Relaxed structures: Au6ZnGa

Shear strain was applied to Au6ZnGa between [010] and [100]. The strain is the decrease of the right angle between them, in hundredths of a radian. Indices refer to the conventional cell of the ordered crystal (Cmmm). On the tetragonal axes of the simpler crystal in which Zn and Ga aren't told apart, [010] is of the type <001> and [100] is of the type <100>. Only the atoms relaxed in the strained cells.

Au6ZnGa (Cmmm), relaxed in PBEsol (GPAW):
{"group": "Cmmm", "cell": {"a": 5.983, "b": 14.479, "c": 3.058}, "sites": [["Au", "4i", 0, 0.2495, 0], ["Au", "8q", 0.2486, 0.1141, 0.5], ["Ga", "2b", 0, 0.5, 0], ["Zn", "2a", 0, 0, 0]]}

Au6ZnGa (Cmmm), relaxed in BEEF-vdW (VASP):
{"group": "Cmmm", "cell": {"a": 6.127, "b": 14.992, "c": 3.121}, "sites": [["Au", "4i", 0, 0.2501, 0], ["Au", "8q", 0.2475, 0.1146, 0.5], ["Ga", "2b", 0, 0.5, 0], ["Zn", "2a", 0, 0, 0]]}

Au6ZnGa (Cmmm), +0.75% shear strain between [010] and [100], relaxed in r2SCAN (VASP):
{"group": "P2/m", "cell": {"a": 5.97, "b": 3.073, "c": 7.9, "beta": 111.77}, "sites": [["Au", "2m", 0.2486, 0, 0.4967], ["Au", "2n", 0.136, 0.5, 0.7722], ["Au", "2n", 0.3633, 0.5, 0.2271], ["Ga", "1d", 0.5, 0, 0], ["Zn", "1a", 0, 0, 0]]}

Au6ZnGa (Cmmm), +0.75% shear strain between [010] and [100], relaxed in PBEsol (GPAW):
{"group": "P2/m", "cell": {"a": 5.985, "b": 3.058, "c": 7.812, "beta": 112.09}, "sites": [["Au", "2m", 0.2497, 0, 0.499], ["Au", "2n", 0.1344, 0.5, 0.7716], ["Au", "2n", 0.3626, 0.5, 0.2279], ["Ga", "1d", 0.5, 0, 0], ["Zn", "1a", 0, 0, 0]]}

Au6ZnGa (Cmmm), +0.75% shear strain between [010] and [100], relaxed in BEEF-vdW (VASP):
{"group": "P2/m", "cell": {"a": 6.126, "b": 3.124, "c": 8.069, "beta": 111.88}, "sites": [["Au", "2m", 0.2503, 0, 0.5001], ["Au", "2n", 0.1324, 0.5, 0.7706], ["Au", "2n", 0.3623, 0.5, 0.2289], ["Ga", "1d", 0.5, 0, 0], ["Zn", "1a", 0, 0, 0]]}

Au6ZnGa (Cmmm), +1.5% shear strain between [010] and [100], relaxed in r2SCAN (VASP):
{"group": "P2/m", "cell": {"a": 5.971, "b": 3.073, "c": 7.879, "beta": 111.4}, "sites": [["Au", "2m", 0.2488, 0, 0.4967], ["Au", "2n", 0.1358, 0.5, 0.7719], ["Au", "2n", 0.3631, 0.5, 0.2268], ["Ga", "1d", 0.5, 0, 0], ["Zn", "1a", 0, 0, 0]]}

Au6ZnGa (Cmmm), +1.5% shear strain between [010] and [100], relaxed in PBEsol (GPAW):
{"group": "P2/m", "cell": {"a": 5.985, "b": 3.058, "c": 7.791, "beta": 111.72}, "sites": [["Au", "2m", 0.2499, 0, 0.4991], ["Au", "2n", 0.1342, 0.5, 0.7714], ["Au", "2n", 0.3624, 0.5, 0.2276], ["Ga", "1d", 0.5, 0, 0], ["Zn", "1a", 0, 0, 0]]}

Au6ZnGa (Cmmm), +1.5% shear strain between [010] and [100], relaxed in BEEF-vdW (VASP):
{"group": "P2/m", "cell": {"a": 6.126, "b": 3.124, "c": 8.047, "beta": 111.51}, "sites": [["Au", "2m", 0.2505, 0, 0.5001], ["Au", "2n", 0.1319, 0.5, 0.7703], ["Au", "2n", 0.3625, 0.5, 0.2286], ["Ga", "1d", 0.5, 0, 0], ["Zn", "1a", 0, 0, 0]]}

Au6ZnGa (Cmmm), +2.25% shear strain between [010] and [100], relaxed in r2SCAN (VASP) (doubtful):
{"group": "P2/m", "cell": {"a": 5.971, "b": 3.073, "c": 7.859, "beta": 111.03}, "sites": [["Au", "2m", 0.249, 0, 0.4967], ["Au", "2n", 0.1357, 0.5, 0.7715], ["Au", "2n", 0.3629, 0.5, 0.2264], ["Ga", "1d", 0.5, 0, 0], ["Zn", "1a", 0, 0, 0]]}

Au6ZnGa (Cmmm), +2.25% shear strain between [010] and [100], relaxed in PBEsol (GPAW):
{"group": "P2/m", "cell": {"a": 5.985, "b": 3.058, "c": 7.771, "beta": 111.35}, "sites": [["Au", "2m", 0.2501, 0, 0.4991], ["Au", "2n", 0.1341, 0.5, 0.7711], ["Au", "2n", 0.3623, 0.5, 0.2274], ["Ga", "1d", 0.5, 0, 0], ["Zn", "1a", 0, 0, 0]]}

Au6ZnGa (Cmmm), +2.25% shear strain between [010] and [100], relaxed in BEEF-vdW (VASP):
{"group": "P2/m", "cell": {"a": 6.126, "b": 3.124, "c": 8.026, "beta": 111.14}, "sites": [["Au", "2m", 0.2507, 0, 0.5001], ["Au", "2n", 0.1314, 0.5, 0.77], ["Au", "2n", 0.3627, 0.5, 0.2283], ["Ga", "1d", 0.5, 0, 0], ["Zn", "1a", 0, 0, 0]]}
